Relaxed structures: Hf2ZrSe2Te4

In Hf2ZrSe2Te4, one Se atom in 8 (next to 3 Zr) was replaced by P, As or Sb. All runs used one cell of 36 atoms, in which the atoms and the lattice relaxed.

Hf2ZrSe2Te4 (P3m1), relaxed in rVV10:
{"group": "P3m1", "cell": {"a": 3.938, "c": 19.809}, "sites": [["Hf", "1a", 0, 0, 0.3332], ["Hf", "1a", 0, 0, 0.6575], ["Se", "1b", "1/3", "2/3", 0.0852], ["Se", "1c", "2/3", "1/3", 0.5828], ["Te", "1b", "1/3", "2/3", 0.4246], ["Te", "1b", "1/3", "2/3", 0.7507], ["Te", "1c", "2/3", "1/3", 0.2418], ["Te", "1c", "2/3", "1/3", 0.9146], ["Zr", "1a", 0, 0, 0.0096]]}

P substituting for Se (next to 3 Zr) in Hf2ZrSe2Te4 (P3m1), 1 in 8, relaxed in r2SCAN+D3(BJ):
{"group": "P3m1", "cell": {"a": 7.784, "c": 19.751}, "sites": [["Hf", "1b", "1/3", "2/3", 0.3312], ["Hf", "1b", "1/3", "2/3", 0.6574], ["Hf", "3d", 0.3331, 0.1666, 0.3317], ["Hf", "3d", 0.3334, 0.1667, 0.6573], ["P", "1a", 0, 0, 0.0797], ["Se", "1c", "2/3", "1/3", 0.5837], ["Se", "3d", 0.0016, 0.5008, 0.0857], ["Se", "3d", 0.1666, 0.3332, 0.5837], ["Te", "1a", 0, 0, 0.4221], ["Te", "1a", 0, 0, 0.7493], ["Te", "1c", "2/3", "1/3", 0.242], ["Te", "1c", "2/3", "1/3", 0.9187], ["Te", "3d", 0.0004, 0.5002, 0.4218], ["Te", "3d", 0.1661, 0.3323, 0.2415], ["Te", "3d", 0.1676, 0.3352, 0.9169], ["Te", "3d", 0.5, 0.0001, 0.7492], ["Zr", "1b", "1/3", "2/3", 0.0121], ["Zr", "3d", 0.3233, 0.1616, 0.0135]]}

P substituting for Se (next to 3 Zr) in Hf2ZrSe2Te4 (P3m1), 1 in 8, relaxed in rVV10:
{"group": "P3m1", "cell": {"a": 7.86, "c": 19.763}, "sites": [["Hf", "1b", "1/3", "2/3", 0.3315], ["Hf", "1b", "1/3", "2/3", 0.6576], ["Hf", "3d", 0.3331, 0.1665, 0.3321], ["Hf", "3d", 0.3334, 0.1667, 0.6574], ["P", "1a", 0, 0, 0.0802], ["Se", "1c", "2/3", "1/3", 0.5823], ["Se", "3d", 0.0014, 0.5007, 0.0866], ["Se", "3d", 0.1666, 0.3333, 0.5823], ["Te", "1a", 0, 0, 0.4242], ["Te", "1a", 0, 0, 0.7511], ["Te", "1c", "2/3", "1/3", 0.2406], ["Te", "1c", "2/3", "1/3", 0.917], ["Te", "3d", 0.0005, 0.5002, 0.4239], ["Te", "3d", 0.1661, 0.3322, 0.24], ["Te", "3d", 0.1676, 0.3352, 0.9149], ["Te", "3d", 0.5001, 0.0002, 0.7511], ["Zr", "1b", "1/3", "2/3", 0.0118], ["Zr", "3d", 0.3224, 0.1612, 0.0131]]}

As substituting for Se (next to 3 Zr) in Hf2ZrSe2Te4 (P3m1), 1 in 8, relaxed in r2SCAN+D3(BJ):
{"group": "P3m1", "cell": {"a": 7.792, "c": 19.744}, "sites": [["As", "1a", 0, 0, 0.0852], ["Hf", "1b", "1/3", "2/3", 0.3315], ["Hf", "1b", "1/3", "2/3", 0.6575], ["Hf", "3d", 0.3332, 0.1666, 0.3319], ["Hf", "3d", 0.3334, 0.1667, 0.6574], ["Se", "1c", "2/3", "1/3", 0.5839], ["Se", "3d", 0.0018, 0.5009, 0.0851], ["Se", "3d", 0.1666, 0.3333, 0.5839], ["Te", "1a", 0, 0, 0.4221], ["Te", "1a", 0, 0, 0.7492], ["Te", "1c", "2/3", "1/3", 0.2421], ["Te", "1c", "2/3", "1/3", 0.9174], ["Te", "3d", 0.0003, 0.5001, 0.422], ["Te", "3d", 0.1663, 0.3325, 0.2418], ["Te", "3d", 0.1672, 0.3345, 0.9164], ["Te", "3d", 0.5, 0, 0.7492], ["Zr", "1b", "1/3", "2/3", 0.0113], ["Zr", "3d", 0.3271, 0.1635, 0.0123]]}

As substituting for Se (next to 3 Zr) in Hf2ZrSe2Te4 (P3m1), 1 in 8, relaxed in rVV10:
{"group": "P3m1", "cell": {"a": 7.872, "c": 19.731}, "sites": [["As", "1a", 0, 0, 0.0864], ["Hf", "1b", "1/3", "2/3", 0.332], ["Hf", "1b", "1/3", "2/3", 0.6577], ["Hf", "3d", 0.3332, 0.1666, 0.3324], ["Hf", "3d", 0.3334, 0.1667, 0.6575], ["Se", "1c", "2/3", "1/3", 0.5824], ["Se", "3d", 0.0017, 0.5008, 0.0858], ["Se", "3d", 0.1667, 0.3333, 0.5824], ["Te", "1a", 0, 0, 0.4243], ["Te", "1a", 0, 0, 0.7511], ["Te", "1c", "2/3", "1/3", 0.2407], ["Te", "1c", "2/3", "1/3", 0.9154], ["Te", "3d", 0.0003, 0.5001, 0.4242], ["Te", "3d", 0.1662, 0.3324, 0.2404], ["Te", "3d", 0.1672, 0.3343, 0.9143], ["Te", "3d", 0.5001, 0.0002, 0.7511], ["Zr", "1b", "1/3", "2/3", 0.0108], ["Zr", "3d", 0.327, 0.1635, 0.0116]]}

Sb substituting for Se (next to 3 Zr) in Hf2ZrSe2Te4 (P3m1), 1 in 8, relaxed in r2SCAN+D3(BJ):
{"group": "P3m1", "cell": {"a": 7.811, "c": 19.746}, "sites": [["Hf", "1b", "1/3", "2/3", 0.3334], ["Hf", "1b", "1/3", "2/3", 0.6576], ["Hf", "3d", 0.3333, 0.1666, 0.6576], ["Hf", "3d", 0.3334, 0.1667, 0.3332], ["Sb", "1a", 0, 0, 0.097], ["Se", "1c", "2/3", "1/3", 0.5843], ["Se", "3d", 0.0017, 0.5008, 0.0829], ["Se", "3d", 0.1667, 0.3334, 0.5843], ["Te", "1a", 0, 0, 0.4229], ["Te", "1a", 0, 0, 0.749], ["Te", "1c", "2/3", "1/3", 0.2433], ["Te", "1c", "2/3", "1/3", 0.9136], ["Te", "3d", 0, 0.5, 0.749], ["Te", "3d", 0, 0.5, 0.423], ["Te", "3d", 0.1665, 0.3329, 0.2434], ["Te", "3d", 0.1667, 0.3334, 0.9148], ["Zr", "1b", "1/3", "2/3", 0.0094], ["Zr", "3d", 0.3355, 0.1678, 0.0081]]}

Sb substituting for Se (next to 3 Zr) in Hf2ZrSe2Te4 (P3m1), 1 in 8, relaxed in rVV10:
{"group": "P3m1", "cell": {"a": 7.888, "c": 19.783}, "sites": [["Hf", "1b", "1/3", "2/3", 0.3343], ["Hf", "1b", "1/3", "2/3", 0.6576], ["Hf", "3d", 0.3332, 0.1666, 0.6575], ["Hf", "3d", 0.3334, 0.1667, 0.3338], ["Sb", "1a", 0, 0, 0.0976], ["Se", "1c", "2/3", "1/3", 0.5827], ["Se", "3d", 0.0015, 0.5008, 0.0837], ["Se", "3d", 0.1667, 0.3335, 0.5827], ["Te", "1a", 0, 0, 0.4251], ["Te", "1a", 0, 0, 0.7506], ["Te", "1c", "2/3", "1/3", 0.2422], ["Te", "1c", "2/3", "1/3", 0.9115], ["Te", "3d", 0.1666, 0.3333, 0.2425], ["Te", "3d", 0.1667, 0.3334, 0.9129], ["Te", "3d", 0.5, 0, 0.7506], ["Te", "3d", 0.5, 0.0001, 0.4253], ["Zr", "1b", "1/3", "2/3", 0.0091], ["Zr", "3d", 0.3359, 0.168, 0.0074]]}
